Computed properties of AcLaTl2Se4 (P2/m)

The starting structure is a calculated one from the Alexandria database (agm004823956).

Structure relaxed by HSE06 in our DFT code. Also run on that structure: LAK (VASP). Relaxed separately: r2SCAN (our DFT code) and the machine-learned potential MACE-MPA-0.

Computing times, on virtual CPUs of a shared AMD EPYC server
Method | k-points | One run
HSE06 (our DFT code) | 2×4×2 | 72 s on 2 CPUs
r2SCAN (our DFT code) | 4×6×4 | 2 min on 1 CPU
LAK (VASP) | 4×6×4 | not given
HSE12s (our DFT code) | 2×4×2 | 90 s on 2 CPUs
MACE-MPA-0 | n/a | under 1 s on 1 CPU
One run is the wall time to compute the 8-atom cell from scratch, at fixed geometry with those k-points, plus any analysis of its bands, orbitals and charges, which differs between methods. Semilocal runs correct the energies, forces and stresses of HSE06 (our DFT code) and HSE12s (our DFT code) for a coarse k-mesh, and a single run's time leaves them out.

Spin-orbit coupling is left out of the properties listed below, though the crystal holds Ac and Tl. The HSE06 k-mesh is coarse, which can put its gap about 0.05 eV off.

Property | Method and value
Band gap (eV) | HSE06 gives 2.35, r2SCAN gives 2.07, LAK gives 2.28
Formation energy (eV/atom) | HSE06 gives −1.614, r2SCAN gives −1.663, MACE-MPA-0 gives −1.461
Volume per atom (Å³) | HSE06 gives 33.57, r2SCAN gives 33.51, MACE-MPA-0 gives 34.13
Bulk modulus (GPa) | MACE-MPA-0 gives 34
Harmonic-mean hole mass (m_e) | r2SCAN gives 0.35, LAK gives 0.38
Shear modulus (GPa) | MACE-MPA-0 gives 18
Debye temperature from elasticity (K) | MACE-MPA-0 gives 167

In HSE06 the gap is indirect. SG4 typically makes a semiconductor's gap 1.2 eV too narrow. SG4 in the program VASP disagrees on the band gap, giving 1.45 eV.

At 0 K, HSE06 finds no imaginary vibration at the zone centre.

The crystal is monoclinic (P2/m). Its primitive cell in extended XYZ format, in Å:
8
Lattice="7.7736 0 0 0 4.4872 0 -2.5894 0 7.6991" pbc="T T T"
Se -0.05 0 5.485
Se 5.234 0 2.214
Se 1.242 2.244 2.188
Se 3.942 2.244 5.511
La -1.295 2.244 3.85
Tl 0 0 0
Tl 3.887 2.244 0
Ac 2.592 0 3.85

Ac has 6 Se at 3.10 to 3.11 Å; La has 6 Se at 3.03 to 3.04 Å; Tl has 6 Se at 3.37 to 3.43 Å.